Crystal record: CoPtO4 (I41md)

The starting structure is a calculated one from the Alexandria database (agm002301196).

How was it computed?
The geometry is from r2SCAN (VASP, 520 eV cutoff) under symmetry constraints. Single-point runs followed with rMS-RPBEl (VASP). Values from PBEsol (VASP) follow a separate relaxation.

Computing times, on virtual CPUs of a shared Intel Xeon server
Method | k-points | One run
r2SCAN (VASP) | 7×7×7 | not given
r2SCAN (GPAW) | 7×7×7 | 13 min on 8 CPUs
PBEsol (VASP) | 7×7×7 | not given
rMS-RPBEl (VASP) | 7×7×7 | not given
One run is the wall time to compute the 12-atom cell from scratch, at fixed geometry with those k-points, plus any analysis of its bands, orbitals and charges, which differs between methods.

r2SCAN tends to overstate a metal's moments. r2SCAN often misses the gap of magnetic compounds like this one. rMS-RPBEl is a regularised meta-GGA “made simple”, meant for molecules on metals. The density of states is a broadened average over interpolated bands, and can be 20% or more from the value at the Fermi level itself. The spins were started parallel.

Where are the atoms?
The crystal is tetragonal (I41md). Its primitive cell in fractional coordinates:
a, b, c = 5.377, 5.377, 5.377 Å; α, β, γ = 108.76°, 108.76°, 110.91°
O 0.6912 0.5014 0.1899
O 0.2514 0.5615 0.3101
O 0.3115 0.5014 0.8101
O 0.2514 0.9412 0.6899
O 0.1827 0.9855 0.1972
O 0.7355 0.0383 0.3028
O 0.7883 0.9855 0.8028
O 0.7355 0.4327 0.6972
Co 0.7477 0.7477 0
Co 0.4977 0.9977 0.5
Pt 0.2416 0.2416 0
Pt 0.9916 0.4916 0.5

What does the calculation predict?
Property | Method and value
Formation energy (eV/atom) | r2SCAN gives −0.861
Spin moment per atom (μB) | r2SCAN gives 0.40, PBEsol gives 0.25, rMS-RPBEl gives 0.16
Volume per atom (Å³) | r2SCAN gives 9.97
Density of states within 0.4 eV of E_F (states/eV per atom) | r2SCAN gives 0.41, PBEsol gives 0.64, rMS-RPBEl gives 0.49

It has no band gap in r2SCAN, and the states at the Fermi level are mainly Co d, O p and Pt d. In GPAW, r2SCAN gives a spin moment per atom of 0.33 μB and a density of states within 0.4 eV of E_F of 0.46 states/eV per atom. The hybrid HSE06 in the program VASP has no result, as it failed a test of convergence.